Relaxed structures: Sc2CS

Biaxial strain was applied to Sc2CS in the (0001) plane. Positive strain is tensile. Indices refer to the conventional cell of the ordered crystal (R3m). The atoms and the rest of the lattice relaxed, so that the only stress is the imposed one.

Sc2CS (R3m), relaxed in r2SCAN (VASP):
{"group": "R3m", "cell": {"a": 3.43, "c": 18.221}, "sites": [["C", "3a", 0, 0, 0.4029], ["S", "3a", 0, 0, 0.2334], ["Sc", "3a", 0, 0, 0], ["Sc", "3a", 0, 0, 0.8027]]}

Sc2CS (R3m), relaxed in PBEsol (Quantum ESPRESSO):
{"group": "R3m", "cell": {"a": 3.388, "c": 17.991}, "sites": [["C", "3a", 0, 0, 0.4028], ["S", "3a", 0, 0, 0.2336], ["Sc", "3a", 0, 0, 0.8028], ["Sc", "3a", 0, 0, 0.9997]]}

Sc2CS (R3m), relaxed in vdW-DF (SIESTA):
{"group": "R3m", "cell": {"a": 3.468, "c": 18.423}, "sites": [["C", "3a", 0, 0, 0.403], ["S", "3a", 0, 0, 0.2333], ["Sc", "3a", 0, 0, 0.0003], ["Sc", "3a", 0, 0, 0.8024]]}

Sc2CS (R3m), -1% biaxial strain in the (0001) plane, relaxed in r2SCAN (VASP):
{"group": "R3m", "cell": {"a": 3.396, "c": 18.287}, "sites": [["C", "3a", 0, 0, 0.5973], ["S", "3a", 0, 0, 0.7665], ["Sc", "3a", 0, 0, 0], ["Sc", "3a", 0, 0, 0.1973]]}

Sc2CS (R3m), -1% biaxial strain in the (0001) plane, relaxed in PBEsol (Quantum ESPRESSO):
{"group": "R3m", "cell": {"a": 3.354, "c": 18.067}, "sites": [["C", "3a", 0, 0, 0.4027], ["S", "3a", 0, 0, 0.2337], ["Sc", "3a", 0, 0, 0.8028], ["Sc", "3a", 0, 0, 0.9997]]}

Sc2CS (R3m), -1% biaxial strain in the (0001) plane, relaxed in vdW-DF (SIESTA):
{"group": "R3m", "cell": {"a": 3.433, "c": 18.485}, "sites": [["C", "3a", 0, 0, 0.4029], ["S", "3a", 0, 0, 0.2334], ["Sc", "3a", 0, 0, 0.0002], ["Sc", "3a", 0, 0, 0.8024]]}

Sc2CS (R3m), +1% biaxial strain in the (0001) plane, relaxed in r2SCAN (VASP):
{"group": "R3m", "cell": {"a": 3.464, "c": 18.156}, "sites": [["C", "3a", 0, 0, 0.597], ["S", "3a", 0, 0, 0.7668], ["Sc", "3a", 0, 0, 0.1974], ["Sc", "3a", 0, 0, 0.9999]]}

Sc2CS (R3m), +1% biaxial strain in the (0001) plane, relaxed in PBEsol (Quantum ESPRESSO):
{"group": "R3m", "cell": {"a": 3.422, "c": 17.917}, "sites": [["C", "3a", 0, 0, 0.5971], ["S", "3a", 0, 0, 0.7665], ["Sc", "3a", 0, 0, 0.0003], ["Sc", "3a", 0, 0, 0.1972]]}

Sc2CS (R3m), +1% biaxial strain in the (0001) plane, relaxed in vdW-DF (SIESTA):
{"group": "R3m", "cell": {"a": 3.502, "c": 18.361}, "sites": [["C", "3a", 0, 0, 0.4031], ["S", "3a", 0, 0, 0.2331], ["Sc", "3a", 0, 0, 0.0003], ["Sc", "3a", 0, 0, 0.8024]]}

Sc2CS (R3m), +2% biaxial strain in the (0001) plane, relaxed in r2SCAN (VASP):
{"group": "R3m", "cell": {"a": 3.499, "c": 18.093}, "sites": [["C", "3a", 0, 0, 0.4031], ["S", "3a", 0, 0, 0.2331], ["Sc", "3a", 0, 0, 0.0001], ["Sc", "3a", 0, 0, 0.8026]]}

Sc2CS (R3m), +2% biaxial strain in the (0001) plane, relaxed in PBEsol (Quantum ESPRESSO):
{"group": "R3m", "cell": {"a": 3.456, "c": 17.84}, "sites": [["C", "3a", 0, 0, 0.5969], ["S", "3a", 0, 0, 0.7666], ["Sc", "3a", 0, 0, 0.0003], ["Sc", "3a", 0, 0, 0.1973]]}

Sc2CS (R3m), +2% biaxial strain in the (0001) plane, relaxed in vdW-DF (SIESTA):
{"group": "R3m", "cell": {"a": 3.537, "c": 18.301}, "sites": [["C", "3a", 0, 0, 0.4032], ["S", "3a", 0, 0, 0.233], ["Sc", "3a", 0, 0, 0.0003], ["Sc", "3a", 0, 0, 0.8023]]}

Sc2CS (R3m), +2% biaxial strain in the (0001) plane, other dimensions held, relaxed in r2SCAN (VASP):
{"group": "R3m", "cell": {"a": 3.499, "c": 18.221}, "sites": [["C", "3a", 0, 0, 0.403], ["S", "3a", 0, 0, 0.2331], ["Sc", "3a", 0, 0, 0.0002], ["Sc", "3a", 0, 0, 0.8025]]}

Sc2CS (R3m), +2% biaxial strain in the (0001) plane, other dimensions held, relaxed in PBEsol (Quantum ESPRESSO):
{"group": "R3m", "cell": {"a": 3.456, "c": 17.991}, "sites": [["C", "3a", 0, 0, 0.597], ["S", "3a", 0, 0, 0.7666], ["Sc", "3a", 0, 0, 0.0001], ["Sc", "3a", 0, 0, 0.1974]]}

Sc2CS (R3m), +2% biaxial strain in the (0001) plane, other dimensions held, relaxed in vdW-DF (SIESTA):
{"group": "R3m", "cell": {"a": 3.537, "c": 18.423}, "sites": [["C", "3a", 0, 0, 0.4032], ["S", "3a", 0, 0, 0.233], ["Sc", "3a", 0, 0, 0.0004], ["Sc", "3a", 0, 0, 0.8023]]}
